Relaxed structures: CdZn5SSe5

In CdZn5SSe5, one Zn atom in 15 (site 1 of 5) was replaced by Ga or In. All runs used one cell of 36 atoms, in which the atoms and the lattice relaxed.

CdZn5SSe5 (P3m1), relaxed in r2SCAN (our DFT code):
{"group": "P3m1", "cell": {"a": 4.022, "c": 19.856}, "sites": [["Cd", "1a", 0, 0, 0.8299], ["S", "1b", "1/3", "2/3", 0.7817], ["Se", "1a", 0, 0, 0.2932], ["Se", "1a", 0, 0, 0.6231], ["Se", "1a", 0, 0, 0.9632], ["Se", "1b", "1/3", "2/3", 0.1283], ["Se", "1b", "1/3", "2/3", 0.4582], ["Zn", "1a", 0, 0, 0.1695], ["Zn", "1a", 0, 0, 0.4994], ["Zn", "1b", "1/3", "2/3", 0.0046], ["Zn", "1b", "1/3", "2/3", 0.3345], ["Zn", "1b", "1/3", "2/3", 0.6644]]}

CdZn5SSe5 (P3m1), relaxed in SOGGA (VASP):
{"group": "P3m1", "cell": {"a": 3.986, "c": 19.67}, "sites": [["Cd", "1a", 0, 0, 0.8299], ["S", "1b", "1/3", "2/3", 0.7819], ["Se", "1a", 0, 0, 0.2932], ["Se", "1a", 0, 0, 0.6232], ["Se", "1a", 0, 0, 0.9631], ["Se", "1b", "1/3", "2/3", 0.1282], ["Se", "1b", "1/3", "2/3", 0.4582], ["Zn", "1a", 0, 0, 0.1694], ["Zn", "1a", 0, 0, 0.4995], ["Zn", "1b", "1/3", "2/3", 0.0044], ["Zn", "1b", "1/3", "2/3", 0.3344], ["Zn", "1b", "1/3", "2/3", 0.6645]]}

CdZn5SSe5 (P3m1), relaxed in r2SCAN+rVV10 (our DFT code):
{"group": "P3m1", "cell": {"a": 4.002, "c": 19.78}, "sites": [["Cd", "1a", 0, 0, 0.8301], ["S", "1b", "1/3", "2/3", 0.7816], ["Se", "1a", 0, 0, 0.2932], ["Se", "1a", 0, 0, 0.623], ["Se", "1a", 0, 0, 0.9632], ["Se", "1b", "1/3", "2/3", 0.1283], ["Se", "1b", "1/3", "2/3", 0.4581], ["Zn", "1a", 0, 0, 0.1696], ["Zn", "1a", 0, 0, 0.4994], ["Zn", "1b", "1/3", "2/3", 0.0047], ["Zn", "1b", "1/3", "2/3", 0.3345], ["Zn", "1b", "1/3", "2/3", 0.6643]]}

Ga substituting for Zn (site 1 of 5) in CdZn5SSe5 (P3m1), 1 in 15, spin-polarized, relaxed in r2SCAN (our DFT code):
{"group": "P31m", "cell": {"a": 6.993, "c": 19.951}, "sites": [["Cd", "3c", 0, 0.6637, 0.1726], ["Ga", "1a", 0, 0, 0.9958], ["S", "1a", 0, 0, 0.2181], ["S", "2b", "1/3", "2/3", 0.2207], ["Se", "1a", 0, 0, 0.5422], ["Se", "1a", 0, 0, 0.8657], ["Se", "2b", "1/3", "2/3", 0.5408], ["Se", "2b", "1/3", "2/3", 0.8711], ["Se", "3c", 0, 0.6519, 0.0394], ["Se", "3c", 0, 0.665, 0.7052], ["Se", "3c", 0, 0.6678, 0.3774], ["Zn", "1a", 0, 0, 0.3353], ["Zn", "1a", 0, 0, 0.6657], ["Zn", "2b", "1/3", "2/3", 0.3374], ["Zn", "2b", "1/3", "2/3", 0.6638], ["Zn", "2b", "1/3", "2/3", 0.9946], ["Zn", "3c", 0, 0.6636, 0.8282], ["Zn", "3c", 0, 0.6678, 0.5006]]}

Ga substituting for Zn (site 1 of 5) in CdZn5SSe5 (P3m1), 1 in 15, spin-polarized, relaxed in PBEsol (our DFT code):
{"group": "P31m", "cell": {"a": 6.948, "c": 19.824}, "sites": [["Cd", "3c", 0, 0.3359, 0.8272], ["Ga", "1a", 0, 0, 0.0039], ["S", "1a", 0, 0, 0.7822], ["S", "2b", "1/3", "2/3", 0.7798], ["Se", "1a", 0, 0, 0.1333], ["Se", "1a", 0, 0, 0.4579], ["Se", "2b", "1/3", "2/3", 0.1288], ["Se", "2b", "1/3", "2/3", 0.4592], ["Se", "3c", 0, 0.3323, 0.6228], ["Se", "3c", 0, 0.3347, 0.2947], ["Se", "3c", 0, 0.3462, 0.9605], ["Zn", "1a", 0, 0, 0.3344], ["Zn", "1a", 0, 0, 0.6648], ["Zn", "2b", "1/3", "2/3", 0.0055], ["Zn", "2b", "1/3", "2/3", 0.3361], ["Zn", "2b", "1/3", "2/3", 0.6629], ["Zn", "3c", 0, 0.3323, 0.4995], ["Zn", "3c", 0, 0.3365, 0.1716]]}

Ga substituting for Zn (site 1 of 5) in CdZn5SSe5 (P3m1), 1 in 15, spin-polarized, relaxed in SOGGA (VASP):
{"group": "P31m", "cell": {"a": 6.929, "c": 19.76}, "sites": [["Cd", "3c", 0, 0.6639, 0.1727], ["Ga", "1a", 0, 0, 0.9961], ["S", "1a", 0, 0, 0.2178], ["S", "2b", "1/3", "2/3", 0.2203], ["Se", "1a", 0, 0, 0.5422], ["Se", "1a", 0, 0, 0.8669], ["Se", "2b", "1/3", "2/3", 0.5408], ["Se", "2b", "1/3", "2/3", 0.8711], ["Se", "3c", 0, 0.6545, 0.0393], ["Se", "3c", 0, 0.6653, 0.7054], ["Se", "3c", 0, 0.6679, 0.3772], ["Zn", "1a", 0, 0, 0.3351], ["Zn", "1a", 0, 0, 0.6658], ["Zn", "2b", "1/3", "2/3", 0.3374], ["Zn", "2b", "1/3", "2/3", 0.6638], ["Zn", "2b", "1/3", "2/3", 0.9944], ["Zn", "3c", 0, 0.6636, 0.8284], ["Zn", "3c", 0, 0.6679, 0.5006]]}

Ga substituting for Zn (site 1 of 5) in CdZn5SSe5 (P3m1), 1 in 15, spin-polarized, relaxed in r2SCAN+rVV10 (our DFT code):
{"group": "P31m", "cell": {"a": 6.958, "c": 19.875}, "sites": [["Cd", "3c", 0, 0.3362, 0.8276], ["Ga", "1a", 0, 0, 0.0043], ["S", "1a", 0, 0, 0.7819], ["S", "2b", "1/3", "2/3", 0.7792], ["Se", "1a", 0, 0, 0.134], ["Se", "1a", 0, 0, 0.4577], ["Se", "2b", "1/3", "2/3", 0.1289], ["Se", "2b", "1/3", "2/3", 0.4591], ["Se", "3c", 0, 0.3321, 0.6225], ["Se", "3c", 0, 0.3349, 0.2948], ["Se", "3c", 0, 0.3473, 0.9606], ["Zn", "1a", 0, 0, 0.3344], ["Zn", "1a", 0, 0, 0.6647], ["Zn", "2b", "1/3", "2/3", 0.0056], ["Zn", "2b", "1/3", "2/3", 0.3362], ["Zn", "2b", "1/3", "2/3", 0.6624], ["Zn", "3c", 0, 0.3322, 0.4994], ["Zn", "3c", 0, 0.3365, 0.1719]]}

In substituting for Zn (site 1 of 5) in CdZn5SSe5 (P3m1), 1 in 15, spin-polarized, relaxed in r2SCAN (our DFT code):
{"group": "P31m", "cell": {"a": 7.021, "c": 20.027}, "sites": [["Cd", "3c", 0, 0.6617, 0.175], ["In", "1a", 0, 0, 0.9964], ["S", "1a", 0, 0, 0.218], ["S", "2b", "1/3", "2/3", 0.2227], ["Se", "1a", 0, 0, 0.5423], ["Se", "1a", 0, 0, 0.8592], ["Se", "2b", "1/3", "2/3", 0.5399], ["Se", "2b", "1/3", "2/3", 0.8704], ["Se", "3c", 0, 0.6335, 0.0423], ["Se", "3c", 0, 0.6636, 0.7036], ["Se", "3c", 0, 0.6686, 0.3778], ["Zn", "1a", 0, 0, 0.3354], ["Zn", "1a", 0, 0, 0.6656], ["Zn", "2b", "1/3", "2/3", 0.339], ["Zn", "2b", "1/3", "2/3", 0.6624], ["Zn", "2b", "1/3", "2/3", 0.9937], ["Zn", "3c", 0, 0.661, 0.8262], ["Zn", "3c", 0, 0.6686, 0.5006]]}

In substituting for Zn (site 1 of 5) in CdZn5SSe5 (P3m1), 1 in 15, spin-polarized, relaxed in PBEsol (our DFT code):
{"group": "P31m", "cell": {"a": 6.973, "c": 19.904}, "sites": [["Cd", "3c", 0, 0.3381, 0.8249], ["In", "1a", 0, 0, 0.0037], ["S", "1a", 0, 0, 0.7823], ["S", "2b", "1/3", "2/3", 0.7777], ["Se", "1a", 0, 0, 0.1404], ["Se", "1a", 0, 0, 0.4576], ["Se", "2b", "1/3", "2/3", 0.1295], ["Se", "2b", "1/3", "2/3", 0.4601], ["Se", "3c", 0, 0.3313, 0.6224], ["Se", "3c", 0, 0.3363, 0.2962], ["Se", "3c", 0, 0.3648, 0.9575], ["Zn", "1a", 0, 0, 0.3342], ["Zn", "1a", 0, 0, 0.6649], ["Zn", "2b", "1/3", "2/3", 0.0064], ["Zn", "2b", "1/3", "2/3", 0.3376], ["Zn", "2b", "1/3", "2/3", 0.6612], ["Zn", "3c", 0, 0.3313, 0.4994], ["Zn", "3c", 0, 0.3394, 0.1736]]}

In substituting for Zn (site 1 of 5) in CdZn5SSe5 (P3m1), 1 in 15, spin-polarized, relaxed in SOGGA (VASP):
{"group": "P31m", "cell": {"a": 6.953, "c": 19.85}, "sites": [["Cd", "3c", 0, 0.3383, 0.825], ["In", "1a", 0, 0, 0.0038], ["S", "1a", 0, 0, 0.7823], ["S", "2b", "1/3", "2/3", 0.7773], ["Se", "1a", 0, 0, 0.1404], ["Se", "1a", 0, 0, 0.4574], ["Se", "2b", "1/3", "2/3", 0.1296], ["Se", "2b", "1/3", "2/3", 0.4602], ["Se", "3c", 0, 0.3311, 0.6223], ["Se", "3c", 0, 0.3364, 0.2963], ["Se", "3c", 0, 0.3646, 0.9575], ["Zn", "1a", 0, 0, 0.334], ["Zn", "1a", 0, 0, 0.6651], ["Zn", "2b", "1/3", "2/3", 0.0065], ["Zn", "2b", "1/3", "2/3", 0.3377], ["Zn", "2b", "1/3", "2/3", 0.661], ["Zn", "3c", 0, 0.3311, 0.4994], ["Zn", "3c", 0, 0.3394, 0.1736]]}

In substituting for Zn (site 1 of 5) in CdZn5SSe5 (P3m1), 1 in 15, spin-polarized, relaxed in r2SCAN+rVV10 (our DFT code):
{"group": "P31m", "cell": {"a": 6.984, "c": 19.95}, "sites": [["Cd", "3c", 0, 0.3387, 0.8253], ["In", "1a", 0, 0, 0.0034], ["S", "1a", 0, 0, 0.7822], ["S", "2b", "1/3", "2/3", 0.777], ["Se", "1a", 0, 0, 0.1408], ["Se", "1a", 0, 0, 0.4575], ["Se", "2b", "1/3", "2/3", 0.1296], ["Se", "2b", "1/3", "2/3", 0.4601], ["Se", "3c", 0, 0.3311, 0.6221], ["Se", "3c", 0, 0.3365, 0.2963], ["Se", "3c", 0, 0.3672, 0.9576], ["Zn", "1a", 0, 0, 0.3342], ["Zn", "1a", 0, 0, 0.665], ["Zn", "2b", "1/3", "2/3", 0.0066], ["Zn", "2b", "1/3", "2/3", 0.3377], ["Zn", "2b", "1/3", "2/3", 0.6608], ["Zn", "3c", 0, 0.3311, 0.4994], ["Zn", "3c", 0, 0.339, 0.1738]]}
